Relaxed structures: NiSi

The amount of Ga in strained NiSi was varied, by putting it in place of one Si atom in cells of 32, 16 and 8 atoms. In each cell the atoms and the lattice normal to the strained plane relaxed.

NiSi (Pnma), under -0.5% of biaxial strain in the (001) plane, relaxed in PBEsol (VASP):
{"group": "Pnma", "cell": {"a": 5.113, "b": 3.299, "c": 5.576}, "sites": [["Ni", "4c", 0.0089, 0.25, 0.8126], ["Si", "4c", 0.1793, 0.25, 0.4169]]}

NiSi (Pnma), under -0.5% of biaxial strain in the (001) plane, relaxed in LDA (CP2K):
{"group": "Pnma", "cell": {"a": 5.113, "b": 3.299, "c": 5.467}, "sites": [["Ni", "4c", 0.0084, 0.25, 0.8131], ["Si", "4c", 0.1799, 0.25, 0.4148]]}

Ga substituting for Si in NiSi (Pnma), under -0.5% of biaxial strain in the (001) plane, 6.25% Ga, relaxed in PBEsol (VASP):
32
Lattice="-5.1157 0 -5.6058 5.1098 0 -5.6005 5.1128 -6.5979 0.0027" pbc="T T T"
Ni -0.052 -0.844 -10.144
Ni 2.517 -4.124 -9.472
Si 6.017 -5.777 -8.873
Si 0.924 -2.481 -8.862
Si 4.183 -4.124 -7.936
Si -0.92 -0.841 -7.949
Ni 2.606 -5.782 -7.348
Ni 7.673 -5.822 -7.34
Ni 2.606 -2.466 -7.348
Ni 5.145 -5.785 -6.664
Ni 5.145 -2.462 -6.664
Ni 0.08 -2.406 -6.62
Si 1.612 -4.124 -6.087
Si 6.756 -4.124 -6.103
Si -3.468 -0.827 -6.04
Si 1.645 -0.823 -6.038
Si -1.634 -2.464 -5.153
Si 3.479 -5.754 -5.131
Si 8.592 -5.783 -5.148
Si 3.479 -2.494 -5.131
Ni -0.06 -4.124 -4.556
Ni 5.101 -4.124 -4.587
Ni -0.049 -0.806 -4.541
Ni 2.46 -4.124 -3.895
Ni -2.601 -0.82 -3.854
Ni 2.511 -0.829 -3.852
Si 6.04 -5.766 -3.256
Si 0.907 -2.47 -3.273
Ga 4.174 -4.124 -2.297
Si -0.917 -0.809 -2.346
Ni 2.564 -2.425 -1.74
Ni 5.196 -5.841 -1.015

Ga substituting for Si in NiSi (Pnma), under -0.5% of biaxial strain in the (001) plane, 6.25% Ga, relaxed in LDA (CP2K):
32
Lattice="-5.117 0 -5.4922 5.1086 0 -5.4847 5.1128 -6.5979 0.0037" pbc="T T T"
Ni -0.052 -0.846 -9.94
Ni 2.518 -4.124 -9.273
Si 6.015 -5.78 -8.704
Si 0.926 -2.482 -8.689
Si 4.179 -4.124 -7.762
Si -0.926 -0.842 -7.773
Ni 2.605 -5.78 -7.201
Ni 7.669 -5.815 -7.196
Ni 2.605 -2.467 -7.201
Ni 5.139 -5.785 -6.522
Ni 5.139 -2.463 -6.522
Ni 0.081 -2.411 -6.48
Si 1.613 -4.124 -5.971
Si 6.75 -4.124 -5.986
Si -3.473 -0.829 -5.933
Si 1.64 -0.821 -5.93
Si 3.48 -5.755 -5.011
Si 8.594 -5.783 -5.03
Si -1.632 -2.464 -5.038
Si 3.48 -2.493 -5.011
Ni -0.06 -4.124 -4.466
Ni 5.103 -4.124 -4.493
Ni -0.047 -0.803 -4.452
Ni 2.459 -4.124 -3.807
Ni -2.6 -0.822 -3.773
Ni 2.513 -0.827 -3.769
Si 6.043 -5.765 -3.197
Si 0.906 -2.467 -3.22
Si -0.922 -0.808 -2.284
Ga 4.17 -4.124 -2.237
Ni 2.56 -2.432 -1.711
Ni 5.198 -5.836 -0.988

Ga substituting for Si in NiSi (Pnma), under -0.5% of biaxial strain in the (001) plane, 12.5% Ga, relaxed in PBEsol (VASP):
16
Lattice="-5.1128 3.2989 -0.0036 5.1128 3.2989 0.0036 -0.0041 -3.2989 -5.6354" pbc="T T T"
Si 3.485 0.787 -5.175
Si -1.627 0.862 -5.179
Ni -0.074 -0.825 -4.581
Ni -0.001 2.474 -4.591
Ni -2.651 2.474 -3.912
Ni 2.52 2.474 -3.902
Si -4.196 0.826 -3.284
Si 0.917 0.823 -3.28
Si 4.188 2.474 -2.373
Ga -0.937 2.474 -2.308
Ni -2.54 0.756 -1.747
Ni 2.573 0.893 -1.743
Ni 0.073 0.731 -1.036
Ni 0.073 4.217 -1.036
Si -3.413 2.474 -0.479
Si 1.577 2.474 -0.456

Ga substituting for Si in NiSi (Pnma), under -0.5% of biaxial strain in the (001) plane, 12.5% Ga, relaxed in LDA (CP2K):
16
Lattice="-5.1128 3.2989 -0.0061 5.1128 3.2989 0.0061 -0.0068 -3.2989 -5.519" pbc="T T T"
Si 3.486 0.791 -5.054
Si -1.627 0.859 -5.06
Ni -0.072 -0.825 -4.489
Ni -0.002 2.474 -4.499
Ni -2.654 2.474 -3.828
Ni 2.523 2.474 -3.815
Si -4.196 0.824 -3.23
Si 0.917 0.825 -3.224
Ga -0.943 2.474 -2.253
Si 4.182 2.474 -2.304
Ni -2.542 0.764 -1.719
Ni 2.571 0.885 -1.713
Ni 0.072 0.741 -1.011
Ni 0.072 4.208 -1.011
Si -3.422 2.474 -0.483
Si 1.581 2.474 -0.459

Ga substituting for Si in NiSi (Pnma), under -0.5% of biaxial strain in the (001) plane, 25% Ga, relaxed in PBEsol (VASP):
8
Lattice="0 -3.2989 0 -5.1128 0 -0.0054 -0.006 0 -5.7012" pbc="T T T"
Si -1.616 -2.474 -5.251
Ni -0.029 -0.825 -4.649
Ni -2.636 -0.825 -3.99
Si -4.191 -2.474 -3.319
Ga -0.939 -0.825 -2.369
Ni -2.567 -2.474 -1.748
Ni -5.018 -2.474 -1.024
Si -3.479 -0.825 -0.476

Ga substituting for Si in NiSi (Pnma), under -0.5% of biaxial strain in the (001) plane, 25% Ga, relaxed in LDA (CP2K):
8
Lattice="0 -3.2989 0 -5.1128 0 -0.0105 -0.0117 0 -5.5819" pbc="T T T"
Si -1.618 -2.474 -5.133
Ni -0.031 -0.825 -4.553
Ni -2.639 -0.825 -3.903
Si -4.196 -2.474 -3.264
Ga -0.948 -0.825 -2.306
Ni -2.57 -2.474 -1.724
Ni -5.014 -2.474 -1.005
Si -3.481 -0.825 -0.482
